Relaxed structures: Li2AgBiCl6

In Li2AgBiCl6, one Bi atom in 4 was replaced by Si, Ti or Pb. All runs used one cell of 40 atoms, in which the atoms and the lattice relaxed.

Li2AgBiCl6 (R3), relaxed in SG4 (VASP):
{"group": "R3", "cell": {"a": 6.61, "c": 17.935}, "sites": [["Ag", "3a", 0, 0, 0.8006], ["Bi", "3a", 0, 0, 0.3137], ["Cl", "9b", 0.0397, 0.6962, 0.0788], ["Cl", "9b", 0.0403, 0.3485, 0.5777], ["Li", "3a", 0, 0, 0.5107], ["Li", "3a", 0, 0, 0.9997]]}

Li2AgBiCl6 (R3), relaxed in r2SCAN+rVV10 (our DFT code):
{"group": "R3", "cell": {"a": 6.621, "c": 17.8}, "sites": [["Ag", "3a", 0, 0, 0.7968], ["Bi", "3a", 0, 0, 0.3126], ["Cl", "9b", 0.042, 0.3448, 0.5782], ["Cl", "9b", 0.0444, 0.7044, 0.079], ["Li", "3a", 0, 0, 0.0006], ["Li", "3a", 0, 0, 0.5125]]}

Li2AgBiCl6 (R3), relaxed in HISS (our DFT code):
{"group": "R3", "cell": {"a": 6.679, "c": 18.069}, "sites": [["Ag", "3a", 0, 0, 0.7993], ["Bi", "3a", 0, 0, 0.3146], ["Cl", "9b", 0.0382, 0.3454, 0.5782], ["Cl", "9b", 0.0459, 0.7015, 0.076], ["Li", "3a", 0, 0, 0.5187], ["Li", "3a", 0, 0, 0.999]]}

Si substituting for Bi in Li2AgBiCl6 (R3), 1 in 4, spin-polarized, relaxed in r2SCAN (our DFT code):
{"group": "R3", "cell": {"a": 13.235, "c": 17.996}, "sites": [["Ag", "3a", 0, 0, 0.8036], ["Ag", "9b", 0.164, 0.3391, 0.1257], ["Bi", "9b", 0.0013, 0.5022, 0.3129], ["Cl", "9b", 0.0015, 0.854, 0.2515], ["Cl", "9b", 0.004, 0.1872, 0.7446], ["Cl", "9b", 0.0059, 0.6862, 0.7468], ["Cl", "9b", 0.0089, 0.3214, 0.244], ["Cl", "9b", 0.018, 0.1579, 0.4094], ["Cl", "9b", 0.0197, 0.8527, 0.9127], ["Cl", "9b", 0.1703, 0.0215, 0.079], ["Cl", "9b", 0.1747, 0.6904, 0.2439], ["Li", "3a", 0, 0, 0.0029], ["Li", "3a", 0, 0, 0.4989], ["Li", "9b", 0.009, 0.5005, 0.0044], ["Li", "9b", 0.1632, 0.3385, 0.8447], ["Si", "3a", 0, 0, 0.3126]]}

Si substituting for Bi in Li2AgBiCl6 (R3), 1 in 4, spin-polarized, relaxed in PBEsol (our DFT code):
{"group": "R3", "cell": {"a": 13.057, "c": 17.826}, "sites": [["Ag", "3a", 0, 0, 0.8016], ["Ag", "9b", 0.1644, 0.3364, 0.1308], ["Bi", "9b", 0.0007, 0.5002, 0.3139], ["Cl", "9b", 0.0002, 0.1849, 0.7443], ["Cl", "9b", 0.0053, 0.6849, 0.7478], ["Cl", "9b", 0.0054, 0.8507, 0.2513], ["Cl", "9b", 0.0088, 0.321, 0.2419], ["Cl", "9b", 0.0112, 0.1517, 0.4065], ["Cl", "9b", 0.0182, 0.8535, 0.9112], ["Cl", "9b", 0.1687, 0.0188, 0.0795], ["Cl", "9b", 0.1758, 0.6901, 0.2423], ["Li", "3a", 0, 0, 0.5054], ["Li", "3a", 0, 0, 0.9995], ["Li", "9b", 0.011, 0.5044, 0.0002], ["Li", "9b", 0.1713, 0.8257, 0.847], ["Si", "3a", 0, 0, 0.3199]]}

Si substituting for Bi in Li2AgBiCl6 (R3), 1 in 4, spin-polarized, relaxed in r2SCAN+rVV10 (our DFT code):
{"group": "R3", "cell": {"a": 13.123, "c": 17.747}, "sites": [["Ag", "3a", 0, 0, 0.7996], ["Ag", "9b", 0.1636, 0.337, 0.1253], ["Bi", "9b", 0.0012, 0.5009, 0.3122], ["Cl", "9b", 0.0016, 0.1883, 0.7455], ["Cl", "9b", 0.0021, 0.8516, 0.2514], ["Cl", "9b", 0.0047, 0.687, 0.7477], ["Cl", "9b", 0.0075, 0.3184, 0.2439], ["Cl", "9b", 0.0178, 0.1569, 0.4096], ["Cl", "9b", 0.0211, 0.8537, 0.9125], ["Cl", "9b", 0.1686, 0.0222, 0.0793], ["Cl", "9b", 0.1782, 0.6919, 0.244], ["Li", "3a", 0, 0, 0.0002], ["Li", "3a", 0, 0, 0.5036], ["Li", "9b", 0.0095, 0.5025, 0.0026], ["Li", "9b", 0.1694, 0.3423, 0.8453], ["Si", "3a", 0, 0, 0.3158]]}

Si substituting for Bi in Li2AgBiCl6 (R3), 1 in 4, spin-polarized, relaxed in HSE06 (our DFT code):
{"group": "R3", "cell": {"a": 13.369, "c": 18.218}, "sites": [["Ag", "3a", 0, 0, 0.8061], ["Ag", "9b", 0.1632, 0.3404, 0.1152], ["Bi", "9b", 0.0016, 0.5063, 0.3134], ["Cl", "9b", 0.0059, 0.6864, 0.746], ["Cl", "9b", 0.0076, 0.3506, 0.913], ["Cl", "9b", 0.0086, 0.1881, 0.7441], ["Cl", "9b", 0.0198, 0.8526, 0.9143], ["Cl", "9b", 0.0225, 0.162, 0.413], ["Cl", "9b", 0.1435, 0.1428, 0.2542], ["Cl", "9b", 0.1693, 0.6909, 0.2465], ["Cl", "9b", 0.1731, 0.0247, 0.0804], ["Li", "3a", 0, 0, 0.0081], ["Li", "3a", 0, 0, 0.4901], ["Li", "9b", 0.0075, 0.4962, 0.0054], ["Li", "9b", 0.0077, 0.4858, 0.5092], ["Si", "3a", 0, 0, 0.3088]]}

Si substituting for Bi in Li2AgBiCl6 (R3), 1 in 4, spin-polarized, relaxed in HISS (our DFT code):
{"group": "R3", "cell": {"a": 13.301, "c": 18.06}, "sites": [["Ag", "3a", 0, 0, 0.8063], ["Ag", "9b", 0.1637, 0.3425, 0.1213], ["Bi", "9b", 0.0009, 0.5051, 0.3127], ["Cl", "9b", 0.008, 0.687, 0.7455], ["Cl", "9b", 0.0093, 0.1889, 0.7438], ["Cl", "9b", 0.0096, 0.323, 0.2461], ["Cl", "9b", 0.021, 0.853, 0.9138], ["Cl", "9b", 0.025, 0.1641, 0.4127], ["Cl", "9b", 0.1434, 0.1418, 0.252], ["Cl", "9b", 0.1708, 0.6918, 0.2467], ["Cl", "9b", 0.1728, 0.0237, 0.0788], ["Li", "3a", 0, 0, 0.0071], ["Li", "3a", 0, 0, 0.489], ["Li", "9b", 0.0049, 0.4863, 0.509], ["Li", "9b", 0.0053, 0.4951, 0.0073], ["Si", "3a", 0, 0, 0.3051]]}

Ti substituting for Bi in Li2AgBiCl6 (R3), 1 in 4, spin-polarized, relaxed in r2SCAN (our DFT code):
{"group": "R3", "cell": {"a": 13.216, "c": 18.002}, "sites": [["Ag", "3a", 0, 0, 0.8011], ["Ag", "9b", 0.1647, 0.3345, 0.1309], ["Bi", "9b", 0.0008, 0.5003, 0.3141], ["Cl", "9b", 0.0003, 0.1861, 0.7426], ["Cl", "9b", 0.0033, 0.8449, 0.2509], ["Cl", "9b", 0.0044, 0.6863, 0.7459], ["Cl", "9b", 0.0081, 0.3215, 0.2422], ["Cl", "9b", 0.0127, 0.1522, 0.406], ["Cl", "9b", 0.0179, 0.8525, 0.9116], ["Cl", "9b", 0.1696, 0.021, 0.0785], ["Cl", "9b", 0.1763, 0.6878, 0.242], ["Li", "3a", 0, 0, 0.5095], ["Li", "3a", 0, 0, 0], ["Li", "9b", 0.0103, 0.5042, 0.9996], ["Li", "9b", 0.1709, 0.8253, 0.8507], ["Ti", "3a", 0, 0, 0.3212]]}

Ti substituting for Bi in Li2AgBiCl6 (R3), 1 in 4, spin-polarized, relaxed in PBEsol (our DFT code):
{"group": "R3", "cell": {"a": 13.062, "c": 17.822}, "sites": [["Ag", "3a", 0, 0, 0.8014], ["Ag", "9b", 0.1649, 0.3357, 0.1312], ["Bi", "9b", 0.0005, 0.4996, 0.314], ["Cl", "9b", 0.0032, 0.8449, 0.2514], ["Cl", "9b", 0.0048, 0.6849, 0.7473], ["Cl", "9b", 0.0094, 0.3212, 0.2416], ["Cl", "9b", 0.0122, 0.1521, 0.4068], ["Cl", "9b", 0.0178, 0.8537, 0.9112], ["Cl", "9b", 0.1488, 0.4819, 0.4106], ["Cl", "9b", 0.1687, 0.0186, 0.0797], ["Cl", "9b", 0.1759, 0.689, 0.2418], ["Li", "3a", 0, 0, 0.5081], ["Li", "3a", 0, 0, 0.9994], ["Li", "9b", 0.0106, 0.5055, 0.999], ["Li", "9b", 0.1702, 0.8251, 0.8477], ["Ti", "3a", 0, 0, 0.3216]]}

Ti substituting for Bi in Li2AgBiCl6 (R3), 1 in 4, spin-polarized, relaxed in r2SCAN+rVV10 (our DFT code):
{"group": "R3", "cell": {"a": 13.119, "c": 17.759}, "sites": [["Ag", "3a", 0, 0, 0.7983], ["Ag", "9b", 0.0001, 0.4976, 0.7958], ["Bi", "9b", 0.0008, 0.5002, 0.3129], ["Cl", "9b", 0.0028, 0.8435, 0.2507], ["Cl", "9b", 0.003, 0.6869, 0.747], ["Cl", "9b", 0.007, 0.3191, 0.2428], ["Cl", "9b", 0.014, 0.1534, 0.4074], ["Cl", "9b", 0.0198, 0.8539, 0.9119], ["Cl", "9b", 0.1456, 0.4787, 0.4111], ["Cl", "9b", 0.1685, 0.0223, 0.0793], ["Cl", "9b", 0.1776, 0.1543, 0.5762], ["Li", "3a", 0, 0, 0.5094], ["Li", "3a", 0, 0, 0.9992], ["Li", "9b", 0.0099, 0.5045, 0.9997], ["Li", "9b", 0.17, 0.8252, 0.8482], ["Ti", "3a", 0, 0, 0.3212]]}

Pb substituting for Bi in Li2AgBiCl6 (R3), 1 in 4, relaxed in r2SCAN (our DFT code):
{"group": "R3", "cell": {"a": 13.325, "c": 18.203}, "sites": [["Ag", "3a", 0, 0, 0.7994], ["Ag", "9b", 0.1669, 0.3366, 0.1418], ["Bi", "9b", 0.1644, 0.8309, 0.6477], ["Cl", "9b", 0.0026, 0.3193, 0.2458], ["Cl", "9b", 0.006, 0.1618, 0.4115], ["Cl", "9b", 0.0066, 0.1888, 0.7451], ["Cl", "9b", 0.0119, 0.8519, 0.91], ["Cl", "9b", 0.0145, 0.8219, 0.236], ["Cl", "9b", 0.0161, 0.6667, 0.4082], ["Cl", "9b", 0.1688, 0.1503, 0.5791], ["Cl", "9b", 0.1717, 0.0208, 0.0765], ["Li", "3a", 0, 0, 0.0013], ["Li", "3a", 0, 0, 0.507], ["Li", "9b", 0.0004, 0.5017, 0.5139], ["Li", "9b", 0.0026, 0.4959, 0.0044], ["Pb", "3a", 0, 0, 0.3092]]}

Pb substituting for Bi in Li2AgBiCl6 (R3), 1 in 4, relaxed in PBEsol (our DFT code):
{"group": "R3", "cell": {"a": 13.171, "c": 18.045}, "sites": [["Ag", "3a", 0, 0, 0.8004], ["Ag", "9b", 0.1669, 0.3367, 0.1427], ["Bi", "9b", 0.1646, 0.8311, 0.6476], ["Cl", "9b", 0.0031, 0.319, 0.2456], ["Cl", "9b", 0.0047, 0.1618, 0.4124], ["Cl", "9b", 0.0063, 0.187, 0.7462], ["Cl", "9b", 0.0121, 0.8531, 0.9098], ["Cl", "9b", 0.0148, 0.6667, 0.4095], ["Cl", "9b", 0.0156, 0.8218, 0.2357], ["Cl", "9b", 0.1693, 0.1497, 0.5792], ["Cl", "9b", 0.1717, 0.0193, 0.0777], ["Li", "3a", 0, 0, 0.0012], ["Li", "3a", 0, 0, 0.5044], ["Li", "9b", 0.0005, 0.5025, 0.5106], ["Li", "9b", 0.0022, 0.4964, 0.0035], ["Pb", "3a", 0, 0, 0.3093]]}

Pb substituting for Bi in Li2AgBiCl6 (R3), 1 in 4, relaxed in SG4 (VASP):
{"group": "R3", "cell": {"a": 13.208, "c": 18.086}, "sites": [["Ag", "3a", 0, 0, 0.8003], ["Ag", "9b", 0.167, 0.3372, 0.1433], ["Bi", "9b", 0.1648, 0.8311, 0.6477], ["Cl", "9b", 0.0012, 0.682, 0.7429], ["Cl", "9b", 0.003, 0.3193, 0.2459], ["Cl", "9b", 0.004, 0.1609, 0.4126], ["Cl", "9b", 0.0071, 0.1875, 0.7461], ["Cl", "9b", 0.0114, 0.8527, 0.91], ["Cl", "9b", 0.0167, 0.823, 0.2358], ["Cl", "9b", 0.1697, 0.1501, 0.5798], ["Cl", "9b", 0.1727, 0.0199, 0.0776], ["Li", "3a", 0, 0, 0.0001], ["Li", "3a", 0, 0, 0.5041], ["Li", "9b", 0.0001, 0.503, 0.5098], ["Li", "9b", 0.0015, 0.4961, 0.0027], ["Pb", "3a", 0, 0, 0.3097]]}

Pb substituting for Bi in Li2AgBiCl6 (R3), 1 in 4, relaxed in r2SCAN+rVV10 (our DFT code):
{"group": "R3", "cell": {"a": 13.223, "c": 17.955}, "sites": [["Ag", "3a", 0, 0, 0.7959], ["Ag", "9b", 0.1667, 0.3364, 0.1405], ["Bi", "9b", 0.1651, 0.8315, 0.6464], ["Cl", "9b", 0.0001, 0.6839, 0.743], ["Cl", "9b", 0.001, 0.316, 0.2464], ["Cl", "9b", 0.0052, 0.1898, 0.7463], ["Cl", "9b", 0.0095, 0.1632, 0.4129], ["Cl", "9b", 0.0134, 0.8532, 0.91], ["Cl", "9b", 0.0134, 0.8195, 0.2371], ["Cl", "9b", 0.1684, 0.1475, 0.5802], ["Cl", "9b", 0.1706, 0.021, 0.0774], ["Li", "3a", 0, 0, 0.0007], ["Li", "3a", 0, 0, 0.5056], ["Li", "9b", 0.0006, 0.5025, 0.5114], ["Li", "9b", 0.0026, 0.4971, 0.0039], ["Pb", "3a", 0, 0, 0.3084]]}

Pb substituting for Bi in Li2AgBiCl6 (R3), 1 in 4, relaxed in HSE06 (our DFT code):
{"group": "R3", "cell": {"a": 13.401, "c": 18.297}, "sites": [["Ag", "3a", 0, 0, 0.7988], ["Ag", "9b", 0.1658, 0.3349, 0.1382], ["Bi", "9b", 0.1641, 0.8307, 0.6487], ["Cl", "9b", 0.0012, 0.6844, 0.7404], ["Cl", "9b", 0.0045, 0.3216, 0.2456], ["Cl", "9b", 0.0074, 0.1897, 0.7434], ["Cl", "9b", 0.0099, 0.1616, 0.4091], ["Cl", "9b", 0.0122, 0.851, 0.9105], ["Cl", "9b", 0.0125, 0.8273, 0.2383], ["Cl", "9b", 0.1721, 0.1526, 0.5785], ["Cl", "9b", 0.1724, 0.0229, 0.0749], ["Li", "3a", 0, 0, 0.5153], ["Li", "3a", 0, 0, 0.9998], ["Li", "9b", 0.0014, 0.4955, 0.0022], ["Li", "9b", 0.1667, 0.3345, 0.8534], ["Pb", "3a", 0, 0, 0.3126]]}
